Crystal record: VMnPd6 (Pmm2)

This crystal was derived from VMnNi6 (Pmm2; itself made from MoNi3 by substitution) by replacing Ni by Pd.

Structure relaxed by PBEsol in the program VASP. Relaxed separately: the machine-learned potential SevenNet-0.

Computing times, on virtual CPUs of a shared server
Method | k-points | One run
PBEsol (VASP) | 9×7×9 | 4.1 min on 16 CPUs
SevenNet-0 | n/a | under 1 s on 1 CPU
One run is the wall time to compute the 8-atom cell from scratch, at fixed geometry with those k-points, plus any analysis of its bands, orbitals and charges, which differs between methods.

The formation energy's elemental references include antiferromagnetic fcc Mn. The spins were started parallel, and another order may lie lower.

The crystal is orthorhombic (Pmm2). Its primitive cell in JSON:
{"lattice_angstrom": [[0.0, 4.3868, 0.0], [5.4647, 0.0, 0.0], [0.0, 0.0, -4.7301]], "species": ["V", "Mn", "Pd", "Pd", "Pd", "Pd", "Pd", "Pd"], "fractional": [[0.5, 0.5, 0.6634], [0.0, 0.0, 0.3332], [0.5, 0.7469, 0.1688], [0.0, 0.7483, 0.8309], [0.5, 0.0, 0.6641], [0.0, 0.5, 0.3399], [0.0, 0.2517, 0.8309], [0.5, 0.2531, 0.1688]]}

At 0 K, SevenNet-0 finds no imaginary vibration in a supercell of 64 atoms.

Property | Method and value
Formation energy (eV/atom) | SevenNet-0 gives −0.224
Volume per atom (Å³) | SevenNet-0 gives 14.95
Bulk modulus (GPa) | SevenNet-0 gives 148